Computed properties of TiPtO4 (I41md)

The starting structure is a calculated one from the Alexandria database (agm002229437).

Method
Our DFT code relaxed the cell in r2SCAN, with our DFT code's soft PAW datasets, plane waves to 500 eV, Gaussian smearing of 0.1 eV. That geometry also served for the hybrid HSE06 (VASP). A copy was also relaxed with PBEsol (our DFT code).

Computing times, on virtual CPUs of a shared AMD EPYC server
Method | k-points | One run
r2SCAN (our DFT code) | 7×7×7 | 83 s on 1 CPU
PBEsol (our DFT code) | 7×7×7 | 48 s on 1 CPU
r2SCAN (our DFT code, second run) | 7×7×7 | 44 s on 1 CPU
HSE06 (VASP) | 6×6×6 | not given
DD-RSH-CAM (VASP) | 4×4×4 | not given
One run is the wall time to compute the 12-atom cell from scratch, at fixed geometry with those k-points, plus any analysis of its bands, orbitals and charges, which differs between methods. HSE06 (VASP) takes its exact exchange from every second k-point along each axis. One run of DD-RSH-CAM (VASP) leaves out the run for its permittivity.

Spin-orbit coupling is left out of the properties listed below, though the crystal holds Pt.

Structure
The crystal is tetragonal (I41md). Its primitive cell in POSCAR format:
TiPtO4
1.0
-3.2484 3.2484 3.0431
3.2484 -3.2484 3.0431
3.2484 3.2484 -3.0431
O Ti Pt
8 2 2
Direct
0.5598 0.2546 0.3052
0.0046 0.1994 0.1948
0.9494 0.2546 0.6948
0.0046 0.8098 0.8052
0.0454 0.7391 0.3063
0.4891 0.6828 0.1937
0.4328 0.7391 0.6937
0.4891 0.2954 0.8063
0.243 0.243 0
0.993 0.493 0.5
0.7498 0.7498 0
0.4998 0.9998 0.5

Properties
Property | Method and value
Band gap (eV) | r2SCAN gives 1.03, HSE06 gives 2.33, PBEsol gives 0.63
Formation energy (eV/atom) | r2SCAN gives −1.960, PBEsol gives −1.831
Volume per atom (Å³) | r2SCAN gives 10.70, PBEsol gives 10.62
Bulk modulus (GPa) | PBEsol gives 244
Harmonic-mean electron mass (m_e) | r2SCAN gives 0.958, PBEsol gives 0.947

In r2SCAN the gap is nearly direct; the valence edge is mainly O p and Pt d; the conduction edge is mainly Ti d and Pt d. The hybrid DD-RSH-CAM in the program VASP disagrees on the band gap, giving 3.00 eV.

Stability
At 0 K, r2SCAN finds no imaginary vibration at the zone centre.